Sc6LiCd2Ga3 (Immm)

This crystal was built from Sc2ZnGa (Fm-3m) by replacing Zn by Cd, then replacing 33.3% of the Cd by Li in an ordered pattern.

Method
The DFT code relaxed the cell in r2SCAN, with the DFT code's soft PAW datasets, plane waves to 500 eV, Gaussian smearing of 0.1 eV. A copy was also relaxed with the hybrid HSE06, PBEsol and the machine-learned potential PET-OMAD-S.

Computing times, on virtual CPUs of a shared AMD EPYC server
Method | k-points | One run
r2SCAN | 7×7×7 | 3 min on 2 CPUs
PBEsol | 7×7×7 | 1.9 min on 1 CPU
r2SCAN+rVV10 | 7×7×7 | 4.1 min on 8 CPUs
HSE06 | 7×7×7 | 3.6 min on 16 CPUs
PET-OMAD-S | n/a | under 1 s on 1 CPU
One run is the wall time to compute the 12-atom cell from scratch, at fixed geometry with those k-points, plus any analysis of its bands, orbitals and charges, which differs between methods.

HSE06 tends to make a metal's bands too wide and its moments too large, so a GGA is often nearer to measurement. The density of states is a broadened average over interpolated bands, and can be 20% or more from the value at the Fermi level itself.

Properties
Property | r2SCAN | HSE06 | PBEsol | PET-OMAD-S
Formation energy (eV/atom) | −0.473 | −0.463 | −0.452 | −0.448
Volume per atom (Å³) | 19.84 | 19.95 | 19.29 | 19.27
Bulk modulus (GPa) | n/a | n/a | 76 | 70
Density of states within 0.4 eV of E_F (states/eV per atom) | 0.66 | 0.51 | 0.73 | n/a
Shear modulus (GPa) | n/a | n/a | 43 | 37
Debye temperature from elasticity (K) | n/a | n/a | 359 | 334

It has no band gap in r2SCAN, and the states at the Fermi level are mainly Sc d. It has none in HSE06 either.

Stability
At 0 K, r2SCAN finds no imaginary vibration at the zone centre. Its r2SCAN energy of mixing from Sc2CdGa and Sc2LiGa in the Fm-3m structure is −10 meV/atom.

Structure
data_Sc6LiCd2Ga3
_symmetry_space_group_name_H-M 'Immm'
_symmetry_Int_Tables_number 71
_cell_length_a 4.815
_cell_length_b 6.821
_cell_length_c 14.498
_cell_angle_alpha 90
_cell_angle_beta 90
_cell_angle_gamma 90
loop_
_atom_site_label
_atom_site_fract_x
_atom_site_fract_y
_atom_site_fract_z
Sc1 0.5 0.247 0
Sc2 0 0.2478 0.166
Li1 0 0 0
Cd1 0 0 0.3345
Ga1 0 0.5 0
Ga2 0.5 0 0.161